Computed properties of YLuSc2O6 (P-3m1)

The starting structure is that of YAlO3 (P6_3/mmc), with Al replaced by Sc and half of the Y replaced by Lu in one ordered arrangement.

HSE06: hybrid DFT (VASP), gave the structure
r2SCAN: meta-GGA DFT (VASP), relaxed for itself
MACE-MPA-0: machine-learned potential, relaxed for itself

Computing times, on virtual CPUs of a shared Intel Xeon server
Method | k-points | One run
HSE06 (VASP) | 6×6×2 | 44 min on 16 CPUs
r2SCAN (VASP) | 8×8×2 | 4 min on 1 CPU
r2SCAN+rVV10 (VASP) | 8×8×2 | 11 min on 1 CPU
CAM-B3LYP (VASP) | 4×4×1 | 7.4 min on 4 CPUs
HSE06+BSE (VASP) | 8×8×2 | 20 min on 16 CPUs
MACE-MPA-0 | n/a | under 1 s on 1 CPU
One run is the wall time to compute the 10-atom cell from scratch, at fixed geometry with those k-points, plus any analysis of its bands, orbitals and charges, which differs between methods. Semilocal runs correct the energies, forces and stresses of HSE06 (VASP) for a coarse k-mesh, and a single run's time leaves them out. The time of a method with +BSE in its name includes its semilocal bands and screening, but not the run whose gap it borrows.

A machine-learned potential finds that this structure, once disturbed, distorts and gains at least 6 meV per atom. The HSE06 k-mesh is coarse, which can put its gap about 0.05 eV off.

data_YLuSc2O6
_symmetry_space_group_name_H-M 'P-3m1'
_symmetry_Int_Tables_number 164
_cell_length_a 3.541
_cell_length_b 3.541
_cell_length_c 12.311
_cell_angle_alpha 90
_cell_angle_beta 90
_cell_angle_gamma 120
loop_
_atom_site_label
_atom_site_fract_x
_atom_site_fract_y
_atom_site_fract_z
O1 0.3333 0.6667 0.0813
O2 0.3333 0.6667 0.417
O3 0 0 0.2492
Sc1 0.3333 0.6667 0.2491
Y1 0 0 0.5
Lu1 0 0 0

At 0 K, MACE-MPA-0 finds it unstable, with imaginary vibration in a supercell of 40 atoms (down to 63i cm⁻¹).

Property | Method and value
Band gap (eV) | HSE06 gives 4.86, r2SCAN gives 3.57
Formation energy (eV/atom) | HSE06 gives −3.734, r2SCAN gives −3.857, MACE-MPA-0 gives −3.705
Volume per atom (Å³) | HSE06 gives 13.37, r2SCAN gives 13.39, MACE-MPA-0 gives 13.51
Bulk modulus (GPa) | MACE-MPA-0 gives 145

In HSE06 the valence edge is mainly O p; the conduction edge is mainly Sc d. CAM-B3LYP typically makes a semiconductor's gap 2.5 eV too wide. The hybrid CAM-B3LYP in the program VASP disagrees on the band gap, giving 8.03 eV. Excitons were added by the Bethe-Salpeter equation (HSE06+BSE, in VASP), on r2SCAN bands moved rigidly to the gap of HSE06. The equation's k-mesh and limited bands can put its refractive index 5% off, or 10% near the absorption edge. HSE06's gap is often 1 to 3 eV too narrow in a wide-gap crystal, and about 1 eV in a thin film, which puts the excitons too low by as much, and an index up to 15% too high. In HSE06+BSE, the mean refractive index at 589 nm is 2.00.